Crystal record: Tl3Rb3Cl3IBr2 (Cmm2)

This crystal was built from CsRbClBr (P4mm; itself made from CsCl by substitution) by replacing 33.3% of the Br by I in an ordered pattern, then replacing Cs by Tl.

Method
We optimised the atoms and lattice with plane-wave PBEsol in our DFT code, keeping the symmetry. We then ran the hybrid HSE06@PBE (GPAW) on the result.

Computing times, on virtual CPUs of a shared Intel Xeon (Granite Rapids) server
Method | k-points | One run
PBEsol (our DFT code) | 5×5×3 | 2.7 min on 1 CPU
r2SCAN (our DFT code) | 5×5×3 | 1.8 min on 1 CPU
HSE06@PBE (GPAW) | 3×3×2 | not given
One run is the wall time to compute the 12-atom cell from scratch, at fixed geometry with those k-points, plus any analysis of its bands, orbitals and charges, which differs between methods.

An atom moved by 1.7 Å as the cell relaxed, so its bonds may not be those that it was built with. The cell's proportions changed by 24% as it relaxed. A machine-learned potential finds that this structure, once disturbed, distorts and gains at least 32 meV per atom. The HSE06@PBE k-mesh misses a band edge, which was reached by a step of 0.10 eV along the PBEsol bands. Spin-orbit coupling is left out of the properties listed below, though the crystal holds I and Tl. The formation energy's elemental references include the Br2 molecule and the I2 molecule.

Properties
Property | Method and value
Band gap (eV) | PBEsol gives 3.11, HSE06@PBE gives 3.96
Formation energy (eV/atom) | PBEsol gives −1.371
Volume per atom (Å³) | PBEsol gives 34.29
Harmonic-mean electron mass (m_e) | PBEsol gives 0.613

In PBEsol the gap is indirect; the valence edge is mainly Cl p, I p and Tl s. The machine-learned potential PET-OMat-S disagrees on the volume per atom, giving 37.97 Å³.

Stability
At 0 K, PBEsol finds almost no stiffness against one strain.

Structure
data_Tl3Rb3Cl3IBr2
_symmetry_space_group_name_H-M 'Cmm2'
_symmetry_Int_Tables_number 35
_cell_length_a 5.074
_cell_length_b 18.867
_cell_length_c 8.595
_cell_angle_alpha 90
_cell_angle_beta 90
_cell_angle_gamma 90
loop_
_atom_site_label
_atom_site_fract_x
_atom_site_fract_y
_atom_site_fract_z
Cl1 0 0.5 0.5831
Cl2 0 0.1701 0.8348
I1 0 0.5 0.0697
Br1 0 0.174 0.3267
Rb1 0 0 0.3559
Rb2 0 0.3297 0.5994
Tl1 0 0 0.8136
Tl2 0 0.3184 0.0779